Crystal record: IrSbSe (P21/c)

IrSbSe was modelled from IrPTe (P21/c) by replacing P by Sb, then replacing Te by Se.

The geometry is from r2SCAN (VASP, 450 eV cutoff) under symmetry constraints. Single-point runs followed with the hybrid HSE06 (VASP). Values from PBEsol (VASP) follow a separate relaxation.

Computing times, on virtual CPUs of a shared Intel Xeon server
Method | k-points | One run
r2SCAN (VASP) | 5×5×5 | not given
r2SCAN (GPAW) | 5×5×5 | 6 min on 8 CPUs
PBEsol (VASP) | 5×5×5 | not given
SCAN (VASP) | 5×5×5 | not given
TM (VASP) | 5×5×5 | not given
HSE06 (VASP) | 3×3×3 | not given
HSEsol (VASP) | 3×3×3 | not given
One run is the wall time to compute the 12-atom cell from scratch, at fixed geometry with those k-points, plus any analysis of its bands, orbitals and charges, which differs between methods.

Spin-orbit coupling is left out of the properties listed below, though the crystal holds Ir and Sb.

The crystal is monoclinic (P21/c). Its primitive cell in POSCAR format:
IrSbSe
1.0
6.4427 0 -0.0292
0 6.2282 0
-1.5363 0 6.2541
Sb Se Ir
4 4 4
Direct
0.1429 0.1279 0.8587
0.8571 0.8721 0.1413
0.8571 0.6279 0.6413
0.1429 0.3721 0.3587
0.3563 0.6264 0.1471
0.6437 0.3736 0.8529
0.6437 0.1264 0.3529
0.3563 0.8736 0.6471
0.2562 0.9964 0.2537
0.7438 0.0036 0.7463
0.7438 0.4964 0.2463
0.2562 0.5036 0.7537

Property | r2SCAN | HSE06 | PBEsol
Band gap (eV) | 0.43 | 0.88 | 0.20
Formation energy (eV/atom) | −0.539 | n/a | −0.457
Volume per atom (Å³) | 20.89 | n/a | 20.51
Harmonic-mean electron mass (m_e) | 0.622 | n/a | n/a
Harmonic-mean hole mass (m_e) | 0.33 | n/a | n/a

In r2SCAN the gap is indirect; the valence edge is mainly Se p, Sb p and Ir d; the conduction edge is mainly Ir d.

At 0 K, the machine-learned potential PET-MAD-S 1.6 finds no imaginary vibration at the zone centre.